Relaxed structures: PdSe

In PdSe, every Pd atom was replaced by Ni, Cu or Pt. Each began in the structure of PdSe, and the atoms and the lattice relaxed within its symmetry.

PdSe (Fm-3m), relaxed in PBEsol (VASP):
{"group": "Fm-3m", "cell": {"a": 5.199}, "sites": [["Pd", "4a", 0, 0, 0], ["Se", "4b", 0, 0, 0.5]]}

PdSe (Fm-3m), relaxed in WC (GPAW):
{"group": "Fm-3m", "cell": {"a": 5.218}, "sites": [["Pd", "4a", 0, 0, 0], ["Se", "4b", 0, 0, 0.5]]}

PdSe (Fm-3m), relaxed in PBE (CP2K):
{"group": "Fm-3m", "cell": {"a": 5.315}, "sites": [["Pd", "4a", 0, 0, 0], ["Se", "4b", 0, 0, 0.5]]}

NiSe (Fm-3m), relaxed in PBEsol (VASP):
{"group": "Fm-3m", "cell": {"a": 4.903}, "sites": [["Ni", "4a", 0, 0, 0], ["Se", "4b", 0, 0, 0.5]]}

NiSe (Fm-3m), relaxed in PBE (CP2K):
{"group": "Fm-3m", "cell": {"a": 5.007}, "sites": [["Ni", "4a", 0, 0, 0], ["Se", "4b", 0, 0, 0.5]]}

CuSe (Fm-3m), unstable to distortion according to a learned potential, relaxed in PBEsol (VASP):
{"group": "Fm-3m", "cell": {"a": 5.052}, "sites": [["Cu", "4a", 0, 0, 0], ["Se", "4b", 0, 0, 0.5]]}

CuSe (Fm-3m), unstable to distortion according to a learned potential, relaxed in PBE (CP2K):
{"group": "Fm-3m", "cell": {"a": 5.17}, "sites": [["Cu", "4a", 0, 0, 0], ["Se", "4b", 0, 0, 0.5]]}

PtSe (Fm-3m), relaxed in PBEsol (VASP):
{"group": "Fm-3m", "cell": {"a": 5.21}, "sites": [["Pt", "4a", 0, 0, 0], ["Se", "4b", 0, 0, 0.5]]}

PtSe (Fm-3m), relaxed in WC (GPAW):
{"group": "Fm-3m", "cell": {"a": 5.228}, "sites": [["Pt", "4a", 0, 0, 0], ["Se", "4b", 0, 0, 0.5]]}

PtSe (Fm-3m), relaxed in PBE (CP2K):
{"group": "Fm-3m", "cell": {"a": 5.306}, "sites": [["Pt", "4a", 0, 0, 0], ["Se", "4b", 0, 0, 0.5]]}

PtSe (Fm-3m), held on the lattice of PdSe, relaxed in PBEsol (VASP):
{"group": "Fm-3m", "cell": {"a": 5.199}, "sites": [["Pt", "4a", 0, 0, 0], ["Se", "4b", 0, 0, 0.5]]}

PtSe (Fm-3m), held on the lattice of PdSe, relaxed in PBE (CP2K):
{"group": "Fm-3m", "cell": {"a": 5.315}, "sites": [["Pt", "4a", 0, 0, 0], ["Se", "4b", 0, 0, 0.5]]}
